Crystal record: RbLaO2 (P63/mmc)

RbLaO2 was built from KLaO2 (P63/mmc) by replacing K by Rb.

The geometry is from r2SCAN (our DFT code, 500 eV cutoff) under symmetry constraints. Single-point runs followed with the hybrid HSE06 (our DFT code). Values from PBEsol (our DFT code) and the machine-learned potential MACE-MPA-0 follow a separate relaxation.

Computing times, on virtual CPUs of a shared AMD EPYC server
Method | k-points | One run
r2SCAN (our DFT code) | 8×8×2 | 20 s on 1 CPU
PBEsol (our DFT code) | 8×8×2 | 16 s on 1 CPU
r2SCAN+D4 (our DFT code) | 8×8×2 | 13 s on 1 CPU
r2SCANh (VASP) | 4×4×1 | not given
HSE06 (our DFT code) | 4×4×1 | 21 s on 1 CPU
HSE06+BSE (VASP) | 7×7×2 | not given
MACE-MPA-0 | n/a | under 1 s on 1 CPU
One run is the wall time to compute the 8-atom cell from scratch, at fixed geometry with those k-points, plus any analysis of its bands, orbitals and charges, which differs between methods. The time of a method with +BSE in its name includes its semilocal bands and screening, but not the run whose gap it borrows.

The crystal is hexagonal, P63/mmc (No. 194), with a = 3.732 Å, c = 13.099 Å. Its sites are O 4f (2/3, 1/3, 0.0913); Rb 2c (1/3, 2/3, 1/4); La 2a (0, 0, 0). Rb has 6 O at 2.99 Å; La has 6 O at 2.46 Å.

Property | Method and value
Band gap (eV) | r2SCAN gives 4.02, HSE06 gives 4.96, PBEsol gives 3.51
Formation energy (eV/atom) | r2SCAN gives −2.829, PBEsol gives −2.648, MACE-MPA-0 gives −2.747
Volume per atom (Å³) | r2SCAN gives 19.75, PBEsol gives 19.26, MACE-MPA-0 gives 20.18
Mean static permittivity | r2SCAN gives 17.7, PBEsol gives 18.3
Bulk modulus (GPa) | PBEsol gives 71, MACE-MPA-0 gives 62
Harmonic-mean electron mass (m_e) | r2SCAN gives 0.795
Harmonic-mean hole mass (m_e) | r2SCAN gives 1.63, PBEsol gives 1.53
Mean electronic permittivity | r2SCAN gives 3.55, PBEsol gives 3.87
Shear modulus (GPa) | PBEsol gives 33, MACE-MPA-0 gives 33
Debye temperature from elasticity (K) | PBEsol gives 304, MACE-MPA-0 gives 304

In r2SCAN the gap is indirect; the valence edge is mainly O p. All-electron LDA in the program FLEUR disagrees on the harmonic-mean electron mass, giving 0.481 m_e. LDA in the program VASP disagrees on the harmonic-mean electron mass, giving 0.484 m_e.

At 0 K, r2SCAN finds no imaginary vibration at the zone centre.